Crystal record: NbZrRuC (P-6m2)

This crystal was derived from NbMoRuC (P-6m2; itself made from Nb2AlC by substitution) by replacing Mo by Zr.

How was it computed?
We optimised the atoms and lattice with plane-wave r2SCAN, keeping the symmetry. For comparison we relaxed it with PBEsol and the machine-learned potential PET-MAD-S 1.6.

Computing times, on virtual CPUs of a shared Intel Xeon (Granite Rapids) server
Method | k-points | One run
r2SCAN | 15×15×3 | 2 min on 1 CPU
PBEsol | 15×15×3 | 1.7 min on 1 CPU
PET-MAD-S 1.6 | n/a | under 1 s on 1 CPU
One run is the wall time to compute the 8-atom cell from scratch, at fixed geometry with those k-points, plus any analysis of its bands, orbitals and charges, which differs between methods.

The density of states is a broadened average over interpolated bands, and can be 20% or more from the value at the Fermi level itself. The formation energy's elemental references include diamond-cubic C.

What does the calculation predict?
Property | Method and value
Formation energy (eV/atom) | r2SCAN gives −0.494, PBEsol gives −0.435, PET-MAD-S 1.6 gives −0.503
Volume per atom (Å³) | r2SCAN gives 14.61, PBEsol gives 14.26, PET-MAD-S 1.6 gives 14.69
Bulk modulus (GPa) | PBEsol gives 222, PET-MAD-S 1.6 gives 210
Density of states at E_F (states/eV per atom) | r2SCAN gives 0.60, PBEsol gives 0.62
Shear modulus (GPa) | PBEsol gives 87, PET-MAD-S 1.6 gives 72
Debye temperature from elasticity (K) | PBEsol gives 437, PET-MAD-S 1.6 gives 401

It has no band gap in r2SCAN, and the states at the Fermi level are mainly Ru d, Nb d and Zr d.

What is known of its stability?
At 0 K, PBEsol finds an imaginary vibration in a supercell of 144 atoms, which may only come from too few k-points.

Where are the atoms?
The crystal is hexagonal (P-6m2). Its primitive cell in POSCAR format:
NbZrRuC
1.0
3.145 0 0
-1.5725 2.7237 0
0 0 13.6472
C Nb Zr Ru
2 2 2 2
Direct
0 0 0.7584
0 0 0.2416
0.3333 0.6667 0.8486
0.3333 0.6667 0.1514
0.6667 0.3333 0.3453
0.6667 0.3333 0.6547
0.3333 0.6667 0.5
0.6667 0.3333 0